Computed properties of WCrO6 (P4212)

WCrO6 was modelled from WMoO6 (P4212; itself made from WO3 by substitution) by replacing Mo by Cr.

How was it computed?
We optimised the atoms and lattice with plane-wave PBEsol in VASP, keeping the symmetry. For comparison we relaxed it with the machine-learned potential PET-MAD-S 1.6.

Computing times, on virtual CPUs of a shared server
Method | k-points | One run
PBEsol (VASP) | 6×6×4 | 3.4 min on 4 CPUs
PET-MAD-S 1.6 | n/a | under 1 s on 1 CPU
One run is the wall time to compute the 16-atom cell from scratch, at fixed geometry with those k-points, plus any analysis of its bands, orbitals and charges, which differs between methods.

A machine-learned potential finds that this structure, once disturbed, distorts and gains at least 106 meV per atom. The density of states is a broadened average over interpolated bands, and can be 20% or more from the value at the Fermi level itself. The properties listed below are for a state with no moment on Cr.

Where are the atoms?
{"space_group": "P4212 (No. 90)", "abc_angstrom": [5.006, 5.006, 8.388], "angles": [90, 90, 90], "sites": [["O", "4f", 0.3174, 0.3174, 0.5], ["O", "4e", 0.2483, 0.2483, 0], ["O", "2c", 0.5, 0, 0.2303], ["O", "2c", 0, 0.5, 0.2433], ["Cr", "2c", 0.5, 0, 0.0407], ["W", "2c", 0, 0.5, 0.448]]}

What is known of its stability?
At 0 K, PET-MAD-S 1.6 finds it unstable, with imaginary vibration at the zone centre (down to 421i cm⁻¹).

What does the calculation predict?
Property | PBEsol | PET-MAD-S 1.6
Formation energy (eV/atom) | −1.803 | n/a
Volume per atom (Å³) | 13.14 | 13.41
Density of states within 0.4 eV of E_F (states/eV per atom) | 0.10 | n/a

It has no band gap in PBEsol, and the states at the Fermi level are mainly O p and Cr d.